In3Ga4SbAs6 (Cm)

This crystal was modelled from In3Ga4PAs6 (Cm; itself made from GaAs by substitution) by replacing P by Sb.

r2SCAN: meta-GGA DFT (our DFT code), gave the structure
HSE06: hybrid DFT (our DFT code), relaxed for itself
PBEsol: plane-wave DFT (our DFT code), relaxed for itself

Computing times, on virtual CPUs of a shared AMD EPYC server
Method | k-points | One run
r2SCAN (our DFT code) | 7×7×3 | 2.7 min on 2 CPUs
PBEsol (our DFT code) | 7×7×3 | 3.6 min on 1 CPU
r2SCAN+rVV10 (VASP) | 7×7×3 | not given
TASK (VASP) | 7×7×3 | not given
HSE06 (our DFT code) | 4×4×2 | 91 s on 4 CPUs
HISS (our DFT code) | 4×4×2 | 1.8 min on 4 CPUs
One run is the wall time to compute the 14-atom cell from scratch, at fixed geometry with those k-points, plus any analysis of its bands, orbitals and charges, which differs between methods. Semilocal runs correct the energies, forces and stresses of HSE06 (our DFT code) and HISS (our DFT code) for a coarse k-mesh, and a single run's time leaves them out.

Spin-orbit coupling is left out of the properties listed below, though the crystal holds Sb. The HSE06 k-mesh is coarse, which can put its gap about 0.1 eV off.

The crystal is monoclinic (Cm). Its primitive cell in POSCAR format:
In3Ga4SbAs6
1.0
0 -4.1765 0
-9.1648 2.0883 -0.0189
3.8392 0 -9.4748
Sb Ga As In
1 4 6 3
Direct
0.1506 0.3011 0.6923
0.9954 0.9908 0.0075
0.2993 0.5985 0.8608
0.856 0.7121 0.5683
0.4267 0.8534 0.2866
0.2951 0.5902 0.098
0.5633 0.1266 0.9821
0.8626 0.7253 0.8179
0.4193 0.8386 0.5255
0.7212 0.4423 0.3915
0.9912 0.9824 0.247
0.561 0.122 0.7242
0.1411 0.2823 0.4155
0.7173 0.4345 0.1326

At 0 K, r2SCAN finds no imaginary vibration at the zone centre.

Property | r2SCAN | HSE06 | PBEsol
Band gap (eV) | 0.00 | 0.33 | 0.00
Formation energy (eV/atom) | −0.366 | −0.360 | −0.211
Volume per atom (Å³) | 25.93 | 26.01 | 25.71
Bulk modulus (GPa) | n/a | n/a | 59

It has no band gap in r2SCAN. The hybrid HISS in our DFT code disagrees on the band gap, giving 0.77 eV.